Computed properties of AuSbSn (P4/nmm)

AuSbSn was modelled from AuInSn (P4/nmm) by replacing In by Sb.

The geometry is from r2SCAN (500 eV cutoff) under symmetry constraints. Values from PBEsol follow a separate relaxation.

Computing times, on virtual CPUs of a shared AMD EPYC server
Method | k-points | One run
r2SCAN | 9×9×5 | 56 s on 1 CPU
PBEsol | 9×9×5 | 39 s on 1 CPU
r2SCAN+SOC | 9×9×5 | 1.7 min on 1 CPU
HSE06 | 7×7×4 | 48 s on 4 CPUs
One run is the wall time to compute the 6-atom cell from scratch, at fixed geometry with those k-points, plus any analysis of its bands, orbitals and charges, which differs between methods.

A machine-learned potential finds that this structure, once disturbed, distorts and gains at least 75 meV per atom. The plasma energy is the unscreened one, from the bands' slopes on the Fermi surface, which was sampled on a fine grid of its own, and not on the k-mesh. It is not the plasmon's energy, which is shifted by transitions between bands. Among metals that have been measured, Drude fits to optical data mostly come within 10% of such values for simple and noble metals. They are up to about 40% lower for transition metals and their compounds, and lower still for strongly correlated ones. The mean over directions is a root mean square, and can be far from the value in any one direction: here the values in the basal plane and along c differ by a factor of up to 1.5. Spin-orbit coupling can matter with Au: in tests on metals with 5d elements, it lowered the plasma energy by 5% typically and 17% at most. The product ρλ of resistivity and mean free path follows from the Fermi surface alone, which was sampled on a fine grid of its own, and not on the k-mesh. It assumes one mean free path λ for all electrons, and gives neither ρ nor λ by itself. The smaller it is, the less resistivity a thin film's or wire's surfaces add. As a guide to real films it is rough: among metals that have been measured, fits to resistivity against thickness match it for some, and are larger for most, at times tenfold. The mean over directions is a harmonic one, and can be far from the value in any one direction: here the values in the basal plane and along c differ by a factor of up to 1.8. Spin-orbit coupling can matter with Au: in tests on W and Pt, it raised ρλ by 10 to 25%.

Property | Method and value
Formation energy (eV/atom) | r2SCAN gives 0.136, PBEsol gives 0.022
Volume per atom (Å³) | r2SCAN gives 24.97, PBEsol gives 23.95
Drude plasma energy (mean over directions), in eV | r2SCAN gives 6.97, PBEsol gives 6.93
Resistivity times mean free path, ρλ (mean over directions), in 10⁻¹⁶ Ω m² | r2SCAN gives 11.5, PBEsol gives 10.5

It has no band gap in r2SCAN. It has none in HSE06 either.

At 0 K, PBEsol finds it unstable, with imaginary vibration at the zone centre (down to 43i cm⁻¹). In r2SCAN it is unstable against its elements.

The crystal is tetragonal (P4/nmm). Its primitive cell in extended XYZ format, in Å:
6
Lattice="4.2025 0 0 0 4.2025 0 0 0 8.4834" pbc="T T T"
Sb 0 0 0
Sb 2.101 2.101 0
Sn 2.101 0 5.395
Sn 0 2.101 3.088
Au 2.101 0 2.631
Au 0 2.101 5.852